Relaxed structures: In2AlN3

In In2AlN3, every In atom was replaced by Ga or Y. Each began in the structure of In2AlN3, and the atoms and the lattice relaxed within its symmetry.

In2AlN3 (P63mc), relaxed in PBEsol:
{"group": "P6_3mc", "cell": {"a": 3.385, "c": 16.648}, "sites": [["Al", "2b", "1/3", "2/3", 0.6687], ["In", "2b", "1/3", "2/3", 0.0064], ["In", "2b", "1/3", "2/3", 0.3289], ["N", "2b", "1/3", "2/3", 0.1374], ["N", "2b", "1/3", "2/3", 0.4577], ["N", "2b", "1/3", "2/3", 0.7809]]}

Y2AlN3 (P63mc), relaxed in PBEsol:
{"group": "P6_3mc", "cell": {"a": 3.619, "c": 16.21}, "sites": [["Al", "2b", "1/3", "2/3", 0.6694], ["N", "2b", "1/3", "2/3", 0.1452], ["N", "2b", "1/3", "2/3", 0.4604], ["N", "2b", "1/3", "2/3", 0.7832], ["Y", "2b", "1/3", "2/3", 0.0032], ["Y", "2b", "1/3", "2/3", 0.3186]]}

Y2AlN3 (P63mc), held on the lattice of In2AlN3, relaxed in PBEsol:
{"group": "P6_3mc", "cell": {"a": 3.385, "c": 16.648}, "sites": [["Al", "2b", "1/3", "2/3", 0.6696], ["N", "2b", "1/3", "2/3", 0.1427], ["N", "2b", "1/3", "2/3", 0.4573], ["N", "2b", "1/3", "2/3", 0.7783], ["Y", "2b", "1/3", "2/3", 0.008], ["Y", "2b", "1/3", "2/3", 0.3241]]}
